Relaxed structures: Zr3Ti2N5

One point defect at a time was put into Zr3Ti2N5: Zr-on-Ti antisite; Zr vacancy (site 1 of 2); Ti-on-Zr antisite (site 2 of 2). The perfect cell has 50 atoms. Its lattice was held, and the atoms relaxed.

A neutral Zr-on-Ti antisite in Zr3Ti2N5 (I4/mmm), 50-atom cell, relaxed in r2SCAN:
{"group": "I4", "cell": {"a": 7.075, "c": 22.323}, "sites": [["N", "2a", 0, 0, 0.1003], ["N", "2a", 0, 0, 0.3011], ["N", "2a", 0, 0, 0.4987], ["N", "2a", 0, 0, 0.7025], ["N", "2a", 0, 0, 0.8973], ["N", "8c", 0.0994, 0.2999, 0.8009], ["N", "8c", 0.0998, 0.2999, 0.2025], ["N", "8c", 0.1002, 0.2997, 0.3998], ["N", "8c", 0.1003, 0.2999, 0.5979], ["N", "8c", 0.1016, 0.3061, 0.9989], ["Ti", "2a", 0, 0, 0.801], ["Ti", "8c", 0.0911, 0.2939, 0.4995], ["Ti", "8c", 0.1, 0.2995, 0.3004], ["Zr", "2a", 0, 0, 0.2035], ["Zr", "2a", 0, 0, 0.3995], ["Zr", "2a", 0, 0, 0.5969], ["Zr", "2a", 0, 0, 0.9989], ["Zr", "8c", 0.0998, 0.2998, 0.7038], ["Zr", "8c", 0.1006, 0.3016, 0.0974], ["Zr", "8c", 0.1007, 0.3018, 0.8989]]}

A neutral Zr-on-Ti antisite in Zr3Ti2N5 (I4/mmm), 50-atom cell, relaxed in PBEsol:
{"group": "I4", "cell": {"a": 7.027, "c": 22.134}, "sites": [["N", "2a", 0, 0, 0.1001], ["N", "2a", 0, 0, 0.301], ["N", "2a", 0, 0, 0.4991], ["N", "2a", 0, 0, 0.7028], ["N", "2a", 0, 0, 0.897], ["N", "8c", 0.0995, 0.2998, 0.8006], ["N", "8c", 0.0999, 0.2999, 0.203], ["N", "8c", 0.1002, 0.2997, 0.5974], ["N", "8c", 0.1002, 0.2996, 0.3998], ["N", "8c", 0.1018, 0.307, 0.9991], ["Ti", "2a", 0, 0, 0.8008], ["Ti", "8c", 0.0932, 0.296, 0.4993], ["Ti", "8c", 0.0995, 0.2991, 0.3005], ["Zr", "2a", 0, 0, 0.2031], ["Zr", "2a", 0, 0, 0.3998], ["Zr", "2a", 0, 0, 0.5974], ["Zr", "2a", 0, 0, 0.9989], ["Zr", "8c", 0.0999, 0.2998, 0.7031], ["Zr", "8c", 0.1003, 0.3014, 0.098], ["Zr", "8c", 0.1005, 0.3016, 0.8991]]}

A neutral Zr vacancy (site 1 of 2) in Zr3Ti2N5 (I4/mmm), 50-atom cell, relaxed in r2SCAN:
{"group": "I4/m", "cell": {"a": 7.075, "c": 22.323}, "sites": [["N", "2b", 0, 0, 0.5], ["N", "4e", 0, 0, 0.099], ["N", "4e", 0, 0, 0.3047], ["N", "8h", 0.1009, 0.3129, 0], ["N", "16i", 0.0997, 0.3003, 0.1963], ["N", "16i", 0.1036, 0.2974, 0.4017], ["Ti", "4e", 0, 0, 0.4015], ["Ti", "16i", 0.0875, 0.2812, 0.0959], ["Zr", "4e", 0, 0, 0.2006], ["Zr", "8h", 0.1195, 0.3036, 0.5], ["Zr", "16i", 0.1007, 0.2998, 0.3048]]}

A neutral Zr vacancy (site 1 of 2) in Zr3Ti2N5 (I4/mmm), 50-atom cell, relaxed in PBEsol:
{"group": "I4/m", "cell": {"a": 7.027, "c": 22.134}, "sites": [["N", "2b", 0, 0, 0.5], ["N", "4e", 0, 0, 0.0985], ["N", "4e", 0, 0, 0.3047], ["N", "8h", 0.1005, 0.3112, 0], ["N", "16i", 0.0997, 0.3001, 0.1961], ["N", "16i", 0.103, 0.2979, 0.4015], ["Ti", "4e", 0, 0, 0.4016], ["Ti", "16i", 0.0887, 0.2835, 0.0961], ["Zr", "4e", 0, 0, 0.2003], ["Zr", "8h", 0.118, 0.3034, 0.5], ["Zr", "16i", 0.1004, 0.2999, 0.304]]}

A neutral Ti-on-Zr antisite (site 2 of 2) in Zr3Ti2N5 (I4/mmm), 50-atom cell, relaxed in r2SCAN:
{"group": "I4", "cell": {"a": 7.075, "c": 22.323}, "sites": [["N", "2a", 0, 0, 0.099], ["N", "2a", 0, 0, 0.2994], ["N", "2a", 0, 0, 0.4988], ["N", "2a", 0, 0, 0.7021], ["N", "2a", 0, 0, 0.9], ["N", "8c", 0.0985, 0.2929, 0.2026], ["N", "8c", 0.0995, 0.3001, 0.5981], ["N", "8c", 0.0998, 0.3, 0.9991], ["N", "8c", 0.0999, 0.3, 0.8008], ["N", "8c", 0.1, 0.3, 0.3996], ["Ti", "2a", 0, 0, 0.2066], ["Ti", "2a", 0, 0, 0.8005], ["Ti", "2a", 0, 0, 0.9982], ["Ti", "8c", 0.0936, 0.2915, 0.2996], ["Ti", "8c", 0.1036, 0.3023, 0.4997], ["Zr", "2a", 0, 0, 0.4001], ["Zr", "2a", 0, 0, 0.5965], ["Zr", "8c", 0.0994, 0.2983, 0.0971], ["Zr", "8c", 0.1, 0.3, 0.8998], ["Zr", "8c", 0.1026, 0.3013, 0.7036]]}

A neutral Ti-on-Zr antisite (site 2 of 2) in Zr3Ti2N5 (I4/mmm), 50-atom cell, relaxed in PBEsol:
{"group": "I4", "cell": {"a": 7.027, "c": 22.134}, "sites": [["N", "2a", 0, 0, 0.0992], ["N", "2a", 0, 0, 0.2986], ["N", "2a", 0, 0, 0.4988], ["N", "2a", 0, 0, 0.7026], ["N", "2a", 0, 0, 0.8999], ["N", "8c", 0.0984, 0.2919, 0.2029], ["N", "8c", 0.0997, 0.3003, 0.5976], ["N", "8c", 0.0997, 0.2998, 0.9993], ["N", "8c", 0.0999, 0.3003, 0.8007], ["N", "8c", 0.1, 0.2999, 0.3997], ["Ti", "2a", 0, 0, 0.2057], ["Ti", "2a", 0, 0, 0.8006], ["Ti", "2a", 0, 0, 0.9984], ["Ti", "8c", 0.0963, 0.2946, 0.2997], ["Ti", "8c", 0.101, 0.3007, 0.4995], ["Zr", "2a", 0, 0, 0.3995], ["Zr", "2a", 0, 0, 0.5972], ["Zr", "8c", 0.0996, 0.2984, 0.0977], ["Zr", "8c", 0.0999, 0.3, 0.8999], ["Zr", "8c", 0.1016, 0.3015, 0.703]]}
